Relaxed structures: Mg2CdGe3O6

Hydrostatic pressure was applied to Mg2CdGe3O6. The atoms and the lattice relaxed at each pressure.

Mg2CdGe3O6 (Cm), unstable to distortion according to a learned potential, relaxed in PBEsol (GPAW):
{"group": "Cm", "cell": {"a": 13.416, "b": 3.08, "c": 8.208, "beta": 98.91}, "sites": [["Cd", "2a", 0.0839, 0, 0.4487], ["Ge", "2a", 0.0445, 0, 0.7466], ["Ge", "2a", 0.2271, 0.5, 0.0422], ["Ge", "2a", 0.3302, 0.5, 0.4474], ["Mg", "2a", 0.3295, 0, 0.7736], ["Mg", "2a", 0.4554, 0, 0.0832], ["O", "2a", 0.0255, 0.5, 0.8761], ["O", "2a", 0.048, 0.5, 0.276], ["O", "2a", 0.1999, 0, 0.8817], ["O", "2a", 0.2558, 0, 0.5171], ["O", "2a", 0.3646, 0.5, 0.9937], ["O", "2a", 0.3963, 0.5, 0.6742]]}

Mg2CdGe3O6 (Cm), at 3 GPa, relaxed in PBEsol (GPAW):
{"group": "Cm", "cell": {"a": 13.269, "b": 3.032, "c": 7.79, "beta": 95.1}, "sites": [["Cd", "2a", 0.0949, 0, 0.4397], ["Ge", "2a", 0.0477, 0, 0.7484], ["Ge", "2a", 0.2164, 0.5, 0.0619], ["Ge", "2a", 0.3417, 0.5, 0.4347], ["Mg", "2a", 0.3311, 0, 0.7797], ["Mg", "2a", 0.443, 0, 0.0974], ["O", "2a", 0.0192, 0.5, 0.8791], ["O", "2a", 0.0545, 0.5, 0.2597], ["O", "2a", 0.1923, 0, 0.8917], ["O", "2a", 0.2633, 0, 0.5073], ["O", "2a", 0.3563, 0.5, 0.9951], ["O", "2a", 0.4002, 0.5, 0.6659]]}

Mg2CdGe3O6 (Cm), at 6 GPa, relaxed in PBEsol (GPAW):
{"group": "Cm", "cell": {"a": 13.12, "b": 2.985, "c": 7.534, "beta": 92.78}, "sites": [["Cd", "2a", 0.0996, 0, 0.4308], ["Ge", "2a", 0.049, 0, 0.7486], ["Ge", "2a", 0.2103, 0.5, 0.0834], ["Ge", "2a", 0.3472, 0.5, 0.4274], ["Mg", "2a", 0.3322, 0, 0.7876], ["Mg", "2a", 0.4368, 0, 0.1069], ["O", "2a", 0.0135, 0.5, 0.877], ["O", "2a", 0.0644, 0.5, 0.2347], ["O", "2a", 0.1853, 0, 0.907], ["O", "2a", 0.2665, 0, 0.5034], ["O", "2a", 0.3534, 0.5, 0.994], ["O", "2a", 0.4025, 0.5, 0.6597]]}

Mg2CdGe3O6 (Cm), at 9 GPa, relaxed in PBEsol (GPAW):
{"group": "Cm", "cell": {"a": 13.014, "b": 2.957, "c": 7.435, "beta": 92.09}, "sites": [["Cd", "2a", 0.101, 0, 0.4291], ["Ge", "2a", 0.0498, 0, 0.749], ["Ge", "2a", 0.2087, 0.5, 0.0899], ["Ge", "2a", 0.3484, 0.5, 0.4239], ["Mg", "2a", 0.3323, 0, 0.7879], ["Mg", "2a", 0.4345, 0, 0.1093], ["O", "2a", 0.0121, 0.5, 0.8775], ["O", "2a", 0.0662, 0.5, 0.2278], ["O", "2a", 0.1836, 0, 0.9121], ["O", "2a", 0.2673, 0, 0.5049], ["O", "2a", 0.3523, 0.5, 0.9926], ["O", "2a", 0.4043, 0.5, 0.6566]]}
